Relaxed structures: Rb2LiAlH6

Films of Rb2LiAlH6 with (110) faces were cut to different thicknesses. Each has the bulk's composition, and bare surfaces. The in-plane lattice was held at the bulk's, and all atoms relaxed.

The (110) surface of Rb2LiAlH6 (Fm-3m), 5.6 Å film, relaxed in HSE06:
20
Lattice="5.704 0 0 0 8.0667 0 0 0 18.3555" pbc="T T F"
H 1.589 0 6.711
H 4.115 0 6.711
Rb 0 1.999 7.513
Rb 0 6.068 7.513
Al 2.852 0 7.809
H 2.852 1.894 7.929
H 2.852 6.173 7.929
Li 2.852 4.033 8.357
H 1.624 0 9.173
H 4.08 0 9.173
H 1.228 4.033 9.182
H 4.476 4.033 9.182
Li 0 0 9.999
H 0 2.139 10.427
H 0 5.927 10.427
Al 0 4.033 10.547
Rb 2.852 2.034 10.843
Rb 2.852 6.032 10.843
H 1.263 4.033 11.644
H 4.441 4.033 11.644

The (110) surface of Rb2LiAlH6 (Fm-3m), 5.6 Å film, relaxed in PBEsol:
20
Lattice="5.6375 0 0 0 7.9726 0 0 0 18.3555" pbc="T T F"
H 1.543 0 6.696
H 4.095 0 6.696
Rb 0 1.971 7.564
Rb 0 6.001 7.564
Al 2.819 0 7.789
H 2.819 1.9 7.918
H 2.819 6.073 7.918
Li 2.819 3.986 8.31
H 1.594 0 9.157
H 4.043 0 9.157
H 1.224 3.986 9.198
H 4.413 3.986 9.198
Li 0 0 10.045
H 0 2.086 10.437
H 0 5.886 10.437
Al 0 3.986 10.566
Rb 2.819 2.015 10.792
Rb 2.819 5.958 10.792
H 1.276 3.986 11.66
H 4.361 3.986 11.66

The (110) surface of Rb2LiAlH6 (Fm-3m), 5.6 Å film, relaxed in r2SCAN:
20
Lattice="5.7054 0 0 0 8.0686 0 0 0 18.3555" pbc="T T F"
H 1.59 0 6.706
H 4.115 0 6.706
Rb 0 2.004 7.512
Rb 0 6.064 7.512
Al 2.853 0 7.801
H 2.853 1.894 7.921
H 2.853 6.175 7.921
Li 2.853 4.034 8.353
H 1.624 0 9.158
H 4.082 0 9.158
H 1.229 4.034 9.197
H 4.477 4.034 9.197
Li 0 0 10.002
H 0 2.14 10.435
H 0 5.928 10.435
Al 0 4.034 10.554
Rb 2.853 2.03 10.844
Rb 2.853 6.038 10.844
H 1.263 4.034 11.65
H 4.443 4.034 11.65

The (110) surface of Rb2LiAlH6 (Fm-3m), 8.4 Å film, relaxed in HSE06:
30
Lattice="5.704 0 0 0 8.0667 0 0 0 21.1689" pbc="T T F"
H 1.596 0 6.573
H 4.108 0 6.573
Rb 0 1.922 7.545
Rb 0 6.145 7.545
Al 2.852 0 7.668
H 2.852 1.951 7.778
H 2.852 6.116 7.778
Li 2.852 4.033 8.287
H 1.59 0 9.019
H 4.114 0 9.019
H 1.263 4.033 9.305
H 4.441 4.033 9.305
Li 0 0 10.584
Rb 2.852 1.915 10.584
H 0 2.276 10.584
Al 0 4.033 10.584
H 0 5.791 10.584
Rb 2.852 6.152 10.584
H 1.263 4.033 11.864
H 4.441 4.033 11.864
H 1.59 0 12.15
H 4.114 0 12.15
Li 2.852 4.033 12.882
H 2.852 1.951 13.391
H 2.852 6.116 13.391
Al 2.852 0 13.501
Rb 0 1.922 13.624
Rb 0 6.145 13.624
H 1.596 0 14.596
H 4.108 0 14.596

The (110) surface of Rb2LiAlH6 (Fm-3m), 8.4 Å film, relaxed in PBEsol:
30
Lattice="5.6375 0 0 0 7.9726 0 0 0 21.1689" pbc="T T F"
H 1.548 0 6.593
H 4.089 0 6.593
Rb 0 1.9 7.609
Rb 0 6.073 7.609
Al 2.819 0 7.685
H 2.819 1.937 7.802
H 2.819 6.035 7.802
Li 2.819 3.986 8.265
H 1.555 0 9.047
H 4.083 0 9.047
H 1.257 3.986 9.306
H 4.38 3.986 9.306
Li 0 0 10.584
Rb 2.819 1.899 10.584
H 0 2.216 10.584
Al 0 3.986 10.584
H 0 5.757 10.584
Rb 2.819 6.074 10.584
H 1.257 3.986 11.863
H 4.38 3.986 11.863
H 1.555 0 12.122
H 4.083 0 12.122
Li 2.819 3.986 12.904
H 2.819 1.937 13.367
H 2.819 6.035 13.367
Al 2.819 0 13.483
Rb 0 1.9 13.56
Rb 0 6.073 13.56
H 1.548 0 14.576
H 4.089 0 14.576

The (110) surface of Rb2LiAlH6 (Fm-3m), 8.4 Å film, relaxed in r2SCAN:
30
Lattice="5.7054 0 0 0 8.0686 0 0 0 21.1689" pbc="T T F"
H 1.596 0 6.573
H 4.11 0 6.573
Rb 0 1.927 7.549
Rb 0 6.141 7.549
Al 2.853 0 7.663
H 2.853 1.946 7.773
H 2.853 6.122 7.773
Li 2.853 4.034 8.28
H 1.593 0 9.012
H 4.113 0 9.012
H 1.261 4.034 9.31
H 4.444 4.034 9.31
Li 0 0 10.584
Rb 2.853 1.916 10.584
H 0 2.277 10.584
Al 0 4.034 10.584
H 0 5.792 10.584
Rb 2.853 6.152 10.584
H 1.261 4.034 11.859
H 4.444 4.034 11.859
H 1.593 0 12.157
H 4.113 0 12.157
Li 2.853 4.034 12.889
H 2.853 1.946 13.395
H 2.853 6.122 13.395
Al 2.853 0 13.506
Rb 0 1.927 13.62
Rb 0 6.141 13.62
H 1.596 0 14.596
H 4.11 0 14.596

The (110) surface of Rb2LiAlH6 (Fm-3m), 11.3 Å film, relaxed in HSE06:
40
Lattice="5.704 0 0 0 8.0667 0 0 0 23.9823" pbc="T T F"
H 1.596 0 6.575
H 4.108 0 6.575
Rb 0 1.946 7.463
Rb 0 6.121 7.463
Al 2.852 0 7.675
H 2.852 1.916 7.79
H 2.852 6.151 7.79
Li 2.852 4.033 8.257
H 1.581 0 9.029
H 4.123 0 9.029
H 1.247 4.033 9.16
H 4.457 4.033 9.16
Li 0 0 10.242
H 0 2.239 10.411
Al 0 4.033 10.45
H 0 5.828 10.411
Rb 2.852 1.96 10.648
Rb 2.852 6.107 10.648
H 1.25 4.033 11.689
H 4.454 4.033 11.689
H 1.602 0 12.293
H 4.102 0 12.293
Rb 0 2.073 13.334
Rb 0 5.993 13.334
Al 2.852 0 13.532
H 2.852 1.795 13.571
H 2.852 6.272 13.571
Li 2.852 4.033 13.74
H 1.605 0 14.823
H 4.099 0 14.823
H 1.271 4.033 14.954
H 4.433 4.033 14.954
Li 0 0 15.725
H 0 2.117 16.192
H 0 5.949 16.192
Al 0 4.033 16.308
Rb 2.852 2.088 16.52
Rb 2.852 5.979 16.52
H 1.256 4.033 17.407
H 4.448 4.033 17.407

The (110) surface of Rb2LiAlH6 (Fm-3m), 11.3 Å film, relaxed in PBEsol:
40
Lattice="5.6375 0 0 0 7.9726 0 0 0 23.9823" pbc="T T F"
H 1.551 0 6.624
H 4.087 0 6.624
Rb 0 1.912 7.582
Rb 0 6.061 7.582
Al 2.819 0 7.721
H 2.819 1.922 7.836
H 2.819 6.051 7.836
Li 2.819 3.986 8.256
H 1.552 0 9.082
H 4.085 0 9.082
H 1.246 3.986 9.229
H 4.391 3.986 9.229
Li 0 0 10.42
H 0 2.194 10.486
Al 0 3.986 10.516
H 0 5.778 10.486
Rb 2.819 1.946 10.64
Rb 2.819 6.027 10.64
H 1.267 3.986 11.77
H 4.371 3.986 11.77
H 1.552 0 12.213
H 4.085 0 12.213
Rb 0 2.041 13.342
Rb 0 5.932 13.342
Al 2.819 0 13.466
H 2.819 1.792 13.497
H 2.819 6.18 13.497
Li 2.819 3.986 13.562
H 1.573 0 14.753
H 4.065 0 14.753
H 1.266 3.986 14.9
H 4.371 3.986 14.9
Li 0 0 15.726
H 0 2.064 16.147
H 0 5.908 16.147
Al 0 3.986 16.261
Rb 2.819 2.074 16.401
Rb 2.819 5.898 16.401
H 1.268 3.986 17.358
H 4.37 3.986 17.358

The (110) surface of Rb2LiAlH6 (Fm-3m), 11.3 Å film, relaxed in r2SCAN:
40
Lattice="5.7054 0 0 0 8.0686 0 0 0 23.9823" pbc="T T F"
H 1.597 0 6.579
H 4.108 0 6.579
Rb 0 1.948 7.473
Rb 0 6.12 7.473
Al 2.853 0 7.676
H 2.853 1.917 7.788
H 2.853 6.152 7.788
Li 2.853 4.034 8.253
H 1.584 0 9.026
H 4.121 0 9.026
H 1.247 4.034 9.177
H 4.458 4.034 9.177
Li 0 0 10.276
H 0 2.244 10.424
H 0 5.825 10.424
Al 0 4.034 10.46
Rb 2.853 1.963 10.646
Rb 2.853 6.106 10.646
H 1.25 4.034 11.702
H 4.456 4.034 11.702
H 1.603 0 12.28
H 4.102 0 12.28
Rb 0 2.072 13.336
Rb 0 5.997 13.336
Al 2.853 0 13.523
H 2.853 1.79 13.558
H 2.853 6.278 13.558
Li 2.853 4.034 13.706
H 1.605 0 14.805
H 4.1 0 14.805
H 1.269 4.034 14.956
H 4.437 4.034 14.956
Li 0 0 15.73
H 0 2.118 16.194
H 0 5.951 16.194
Al 0 4.034 16.306
Rb 2.853 2.086 16.51
Rb 2.853 5.983 16.51
H 1.255 4.034 17.404
H 4.45 4.034 17.404
